Computed properties of Zr3Nb5Si8 (Pm)

This crystal was built from Zr3Ti5Si8 (Pm; itself made from TiSi by substitution) by replacing Ti by Nb.

Method
VASP relaxed the cell in r2SCAN, with PBE PAW potentials (Si, Zr_sv, Nb_sv), a 450 eV cutoff, Gaussian smearing of 0.1 eV. A copy was also relaxed with the machine-learned potential PET-MAD-S 1.6.

Computing times, on virtual CPUs of a shared AMD EPYC server
Method | k-points | One run
r2SCAN (VASP) | 5×9×3 | not given
r2SCAN (GPAW) | 5×9×3 | 10 min on 8 CPUs
mBEEF (VASP) | 5×9×3 | not given
PET-MAD-S 1.6 | n/a | under 1 s on 1 CPU
One run is the wall time to compute the 16-atom cell from scratch, at fixed geometry with those k-points, plus any analysis of its bands, orbitals and charges, which differs between methods.

The density of states is a broadened average over interpolated bands, and can be 20% or more from the value at the Fermi level itself.

Structure
The crystal is monoclinic (Pm). Its primitive cell in extended XYZ format, in Å:
16
Lattice="6.6953 0 0.0221 0 3.7522 0 0.0336 0 10.2781" pbc="T T T"
Si 3.683 0 4.433
Si 3.008 1.876 0.701
Si 6.347 1.876 1.919
Si 0.227 0 3.303
Si 3.616 0 9.609
Si 3.073 1.876 5.864
Si 6.531 1.876 6.974
Si 0.421 0 8.4
Nb 4.484 0 1.924
Nb 5.505 1.876 4.517
Nb 1.143 0 0.704
Nb 2.229 1.876 8.362
Nb 1.252 0 5.754
Zr 2.149 1.876 3.228
Zr 4.593 0 7.081
Zr 5.57 1.876 9.628

Properties
Formation energy (eV/atom): r2SCAN gives −0.732, PET-MAD-S 1.6 gives −0.784
Volume per atom (Å³): r2SCAN gives 16.14, PET-MAD-S 1.6 gives 16.05
Bulk modulus (GPa): PET-MAD-S 1.6 gives 167
Density of states within 0.4 eV of E_F (states/eV per atom): r2SCAN gives 0.46

It has no band gap in r2SCAN, and the states at the Fermi level are mainly Nb d and Zr d.

Stability
At 0 K, PET-MAD-S 1.6 finds no imaginary vibration in a supercell of 64 atoms.